Magnetic moments of BiCr6SbO12 (F-43m)

The starting structure is that of BiMn6PO12 (F-43m), with Mn replaced by Cr, and P replaced by Sb.

VASP relaxed the atoms and the lattice in PBE+U, with PBE PAW potentials (O, Cr_pv, Sb, Bi), a 520 eV cutoff, Gaussian smearing of 0.05 eV, U = 3.7 eV on Cr d and 4×4×4 k-points along the computed cell's own vectors. r2SCAN was run once at that geometry, with no U, from the same starting spins. Its potential for Cr has the 3p shell in the core. The spins are collinear and spin–orbit coupling is left out, so no moment has an orbital part. An atom's moment is the part within a sphere round it, so the atoms' moments needn't add up to the cell's. In a test, such moments on V to Ni lay typically 0.2 to 0.4 μB from measured ordered moments. In a test, a search of spin orders like the one below ended with antiparallel spins for three in four known antiferromagnets, and with parallel ones for seven in eight ferromagnets.

Computing times, on virtual CPUs of a shared Intel Xeon server
Method | k-points | Work | Runs | Total CPU time
PBE+U (VASP) | 4×4×4 | 1 cell of 20 atoms, relaxed | 5 | 96 min
r2SCAN (VASP) | 4×4×4 | 1 cell of 20 atoms, fixed geometry | 1 | 12 min
A total includes any relaxation, mostly from another method's geometry, and further runs for band edges, spin states, other properties or references, whose cells and meshes can differ.

A machine-learned potential finds that the relaxed structure, once disturbed, distorts and gains about 133 meV per atom or more. In a metal, r2SCAN tends to overstate moments. The PBE+U formation energy is against the pure elements, each relaxed by the same method but with no U on Cr. It includes the fitted corrections of Wang et al. (2021) that the Materials Project uses: −0.687 eV for each O and −1.999 eV for each Cr. In a test on known compounds, such values lay typically 0.05 eV per atom from measured enthalpies, and over 0.18 in one case of ten. It doesn't show whether the crystal is stable against other compounds.

The crystal is cubic, F-43m (No. 216), with a = 9.950 Å. These and the sites are of the conventional cell, and the computed one has 20 atoms.

Element | Site | Position | Spin moment in PBE+U (μB) | Spin moment in r2SCAN (μB)
O | 16e | 0.1414, 0.1414, 0.8586 | −0.10 | −0.08
O | 16e | 0.1443, 0.1443, 0.1443 | −0.04 | −0.01
O | 16e | 0.1094, 0.1094, 0.6094 | −0.02 | 0.01
Cr | 24g | 0.0074, 1/4, 3/4 | 3.26 | 3.22
Sb | 4b | 0, 0, 1/2 | 0.06 | 0.07
Bi | 4a | 0, 0, 0 | 0.05 | 0.05

Net spin moment of the 20-atom cell: PBE+U gives 20.00 μB, r2SCAN gives 20.00 μB
Formation energy: PBE+U gives −1.877 eV/atom
Volume: PBE+U gives 12.31 Å³ per atom

In PBE+U the state given has parallel spins, and no gap or one of under 0.1 eV. Its spins started with sizes of 4 μB on Cr. The crystal was first relaxed from a start with parallel spins, and two other patterns of signs were then tried at that geometry. The first state is the one given. The nearest other had antiparallel spins that don't cancel, with a net moment of 12.66 μB for this cell, and lay 23 meV per atom of Cr above it. An order that wasn't tried may lie lower. The relaxation kept the symmetry of the atoms and their starting spins. Any distortions of under 0.02 Å were then averaged out.